Relaxed structures: Y3ScO6

One point defect at a time was put into Y3ScO6: O vacancy (site 1 of 2); Y vacancy (site 3 of 3). The perfect cell has 30 atoms. Its lattice was held, and the atoms relaxed.

Y3ScO6 (R3), relaxed in LDA (VASP):
{"group": "R3", "cell": {"a": 5.607, "c": 14.523}, "sites": [["O", "9b", 0.0078, 0.288, 0.2469], ["O", "9b", 0.0201, 0.6402, 0.4167], ["Sc", "3a", 0, 0, 0.1462], ["Y", "3a", 0, 0, 0.3624], ["Y", "3a", 0, 0, 0.6409], ["Y", "3a", 0, 0, 0.8599]]}

A neutral O vacancy (site 1 of 2) in Y3ScO6 (R3), 30-atom cell, relaxed in r2SCAN (VASP):
29
Lattice="2.8385 4.9165 0 2.8385 -4.9165 0 0 0 -14.8163" pbc="T T T"
Y 2.848 -1.625 -14.4
O 3.804 0.236 -13.578
O 1.141 1.536 -13.58
O 3.594 3.204 -13.581
Sc 2.848 -4.892 -12.661
Y 2.838 1.676 -11.951
O 2.079 -3.45 -11.189
O 4.826 -1.332 -11.171
O 1.62 -0.006 -11.151
Y 2.84 -1.605 -10.28
Y 5.615 0.076 -9.48
O 3.796 -3.05 -8.649
O 3.556 -0.124 -8.627
Sc 2.777 1.571 -7.675
Y 2.842 -1.666 -7.002
O 2.013 0.209 -6.18
O 4.462 1.572 -6.232
O 2.056 3.008 -6.202
Y 2.836 4.883 -5.326
Y 2.847 1.615 -4.5
O 3.586 -3.388 -3.706
O 0.97 -1.437 -3.7
O 3.98 -0.147 -3.704
Sc 2.847 -1.652 -2.768
Y 0.009 -0.005 -2.091
O 2.004 -3.027 -1.279
O 4.468 -1.678 -1.281
O 2.072 -0.209 -1.286
Y 2.848 1.644 -0.371

A neutral O vacancy (site 1 of 2) in Y3ScO6 (R3), 30-atom cell, relaxed in LDA (VASP):
29
Lattice="2.8034 4.8556 0 2.8034 -4.8556 0 0 0 -14.5229" pbc="T T T"
Y 2.812 -1.604 -14.105
O 3.753 0.242 -13.305
O 1.133 1.515 -13.311
O 3.541 3.161 -13.312
Sc 2.811 -4.829 -12.415
Y 2.798 1.659 -11.698
O 2.055 -3.411 -10.968
O 4.768 -1.301 -10.945
O 1.584 -0.001 -10.925
Y 2.8 -1.58 -10.088
Y 5.532 0.089 -9.282
O 3.757 -2.996 -8.49
O 3.495 -0.133 -8.454
Sc 2.734 1.543 -7.525
Y 2.813 -1.647 -6.851
O 2.002 0.21 -6.055
O 4.402 1.549 -6.116
O 2.04 2.955 -6.082
Y 2.805 4.819 -5.233
Y 2.818 1.591 -4.399
O 3.536 -3.353 -3.64
O 0.963 -1.412 -3.632
O 3.944 -0.156 -3.636
Sc 2.815 -1.635 -2.721
Y 0.012 -0.007 -2.043
O 1.984 -2.984 -1.255
O 4.404 -1.659 -1.257
O 2.055 -0.214 -1.264
Y 2.813 1.623 -0.367
